Relaxed structures: FeCuB8

In FeCuB8, every Cu atom was replaced by Ni, Zn or Au. Each began in the structure of FeCuB8, and the atoms and the lattice relaxed within its symmetry.

FeCuB8 (C2/m), unstable to distortion according to a learned potential, relaxed in PBEsol (VASP):
{"group": "C2/m", "cell": {"a": 6.941, "b": 3.012, "c": 7.401, "beta": 95.28}, "sites": [["B", "4i", 0.0539, 0.5, 0.212], ["B", "4i", 0.0884, 0, 0.742], ["B", "4i", 0.2184, 0.5, 0.0599], ["B", "4i", 0.2246, 0, 0.5621], ["Cu", "2d", 0, 0.5, 0.5], ["Fe", "2a", 0, 0, 0]]}

FeAuB8 (C2/m), held on the lattice of FeCuB8, relaxed in PBEsol (VASP):
{"group": "C2/m", "cell": {"a": 6.941, "b": 3.012, "c": 7.401, "beta": 95.28}, "sites": [["Au", "2d", 0, 0.5, 0.5], ["B", "4i", 0.0578, 0.5, 0.2021], ["B", "4i", 0.1201, 0, 0.7642], ["B", "4i", 0.2116, 0.5, 0.047], ["B", "4i", 0.2186, 0, 0.571], ["Fe", "2a", 0, 0, 0]]}
